Relaxed structures: MgRh4ZnGa2

In MgRh4ZnGa2, a fraction x of the Mg atoms was replaced by Li. Every composition used one cell of 16 atoms with 2 of these sites, and the atoms and the lattice relaxed.

MgRh4ZnGa2 (P4/mmm), relaxed in r2SCAN (VASP):
{"group": "P4/mmm", "cell": {"a": 4.257, "c": 6.027}, "sites": [["Ga", "1a", 0, 0, 0], ["Ga", "1b", 0, 0, 0.5], ["Mg", "1c", 0.5, 0.5, 0], ["Rh", "4i", 0, 0.5, 0.2551], ["Zn", "1d", 0.5, 0.5, 0.5]]}

MgRh4ZnGa2 (P4/mmm), relaxed in PBEsol (Quantum ESPRESSO):
{"group": "P4/mmm", "cell": {"a": 4.239, "c": 6.0}, "sites": [["Ga", "1a", 0, 0, 0], ["Ga", "1b", 0, 0, 0.5], ["Mg", "1c", 0.5, 0.5, 0], ["Rh", "4i", 0, 0.5, 0.2558], ["Zn", "1d", 0.5, 0.5, 0.5]]}

LiMgRh8Zn2Ga4 (I4/mmm), relaxed in PBEsol (Quantum ESPRESSO):
{"group": "I4/mmm", "cell": {"a": 5.95, "c": 11.937}, "sites": [["Ga", "4c", 0, 0.5, 0], ["Ga", "4d", 0, 0.5, 0.25], ["Li", "2a", 0, 0, 0], ["Mg", "2b", 0, 0, 0.5], ["Rh", "16m", 0.2456, 0.2456, 0.1263], ["Zn", "4e", 0, 0, 0.2537]]}

LiRh4ZnGa2 (P4/mmm), relaxed in r2SCAN (VASP):
{"group": "P4/mmm", "cell": {"a": 4.204, "c": 5.952}, "sites": [["Ga", "1a", 0, 0, 0], ["Ga", "1b", 0, 0, 0.5], ["Li", "1c", 0.5, 0.5, 0], ["Rh", "4i", 0, 0.5, 0.2495], ["Zn", "1d", 0.5, 0.5, 0.5]]}

LiRh4ZnGa2 (P4/mmm), relaxed in PBEsol (Quantum ESPRESSO):
{"group": "P4/mmm", "cell": {"a": 4.182, "c": 5.92}, "sites": [["Ga", "1a", 0, 0, 0], ["Ga", "1b", 0, 0, 0.5], ["Li", "1c", 0.5, 0.5, 0], ["Rh", "4i", 0, 0.5, 0.2493], ["Zn", "1d", 0.5, 0.5, 0.5]]}
